Crystal record: Ni2Sn (P4/nmm)

The starting structure is a calculated one from the Alexandria database (agm002296587).

Our DFT code relaxed the cell in PBEsol, with our DFT code's soft PAW datasets, plane waves to 420 eV, Gaussian smearing of 0.1 eV. A copy was also relaxed with the machine-learned potential MACE-MPA-0.

Computing times, on virtual CPUs of a shared AMD EPYC server
Method | k-points | One run
PBEsol (our DFT code) | 11×11×6 | 40 s on 1 CPU
SCAN+rVV10 (VASP) | 11×11×6 | not given
r2SCAN (VASP) | 11×11×6 | not given
HSE06 (our DFT code) | 9×9×5 | 79 s on 4 CPUs
MACE-MPA-0 | n/a | under 1 s on 1 CPU
One run is the wall time to compute the 6-atom cell from scratch, at fixed geometry with those k-points, plus any analysis of its bands, orbitals and charges, which differs between methods.

The properties listed below are for a state with no moment on Ni. The plasma energy is the unscreened one, from the bands' slopes on the Fermi surface, which was sampled on a fine grid of its own, and not on the k-mesh. It is not the plasmon's energy, which is shifted by transitions between bands. Among metals that have been measured, Drude fits to optical data mostly come within 10% of such values for simple and noble metals. They are up to about 40% lower for transition metals and their compounds, and lower still for strongly correlated ones. The mean over directions is a root mean square. The resistivity is only the part that phonons cause in a perfect, ordered crystal, by the Boltzmann equation with harmonic phonons and no thermal expansion. In tests, half of 74 compounds measured 1.1 to 2 times r2SCAN's value, or 1.2 to 2.1 times PBEsol's, in part from their defects. A quarter measured more, carbides often several times as much, and a few about a third less than was computed. The mean over directions is the inverse of the mean conductivity, and is near a polycrystal's value.

Tetragonal, P4/nmm (No. 129, origin choice 1), with a = 3.696 Å, c = 6.132 Å
Ni 2a (0, 0, 0), 2c (1/2, 0, 0.265)
Sn 2c (0, 1/2, 0.316)

At 0 K, PBEsol finds no imaginary vibration in a supercell of 192 atoms.

Property | Method and value
Formation energy (eV/atom) | PBEsol gives −0.190, MACE-MPA-0 gives −0.149
Volume per atom (Å³) | PBEsol gives 13.96, MACE-MPA-0 gives 14.69
Resistivity from phonons at 300 K (mean over directions), in μΩ cm | PBEsol gives 8.6
Drude plasma energy (mean over directions), in eV | PBEsol gives 4.77

It has no band gap in PBEsol, and the states at the Fermi level are mainly Ni d. It has none in HSE06 either.